Computed properties of Cr6PAs5 (R32)

The starting structure is that of CrAs (P6_3/mmc), with 1/6 of the As replaced by P in one ordered arrangement.

How was it computed?
The geometry is from PBEsol (Quantum ESPRESSO, 40 Ry cutoff) under symmetry constraints. Single-point runs followed with r2SCAN (VASP). Values from the machine-learned potential SevenNet-l3i5 follow a separate relaxation.

Computing times, on virtual CPUs of a shared server
Method | k-points | One run
PBEsol (Quantum ESPRESSO) | 6×6×6 | 3.9 min on 8 CPUs
r2SCAN (VASP) | 6×6×6 | not given
SevenNet-l3i5 | n/a | under 1 s on 1 CPU
One run is the wall time to compute the 12-atom cell from scratch, at fixed geometry with those k-points, plus any analysis of its bands, orbitals and charges, which differs between methods.

A machine-learned potential finds that this structure, once disturbed, distorts and gains at least 33 meV per atom. The density of states is a broadened average over interpolated bands, and can be 20% or more from the value at the Fermi level itself. The formation energy's elemental references include orthorhombic P. The spins were started parallel, and another order may lie lower.

Where are the atoms?
{"space_group": "R32 (No. 155, hexagonal axes)", "abc_angstrom": [6.131, 6.131, 16.547], "angles": [90, 90, 120], "sites": [["P", "3b", 0, 0, 0.5], ["Cr", "18f", 0.0176, 0.3529, 0.085], ["As", "6c", 0, 0, 0.1662], ["As", "9d", 0, 0.6736, 0]]}

What does the calculation predict?
Property | Method and value
Formation energy (eV/atom) | PBEsol gives −0.195, SevenNet-l3i5 gives −0.271
Spin moment per atom (μB) | PBEsol gives 1.08, r2SCAN gives 1.33
Volume per atom (Å³) | PBEsol gives 14.96, SevenNet-l3i5 gives 15.70
Bulk modulus (GPa) | SevenNet-l3i5 gives 94
Density of states within 0.4 eV of E_F (states/eV per atom) | PBEsol gives 0.69, r2SCAN gives 0.47

It has no band gap in PBEsol, and the states at the Fermi level are mainly Cr d.

What is known of its stability?
At 0 K, SevenNet-l3i5 finds no imaginary vibration at the zone centre.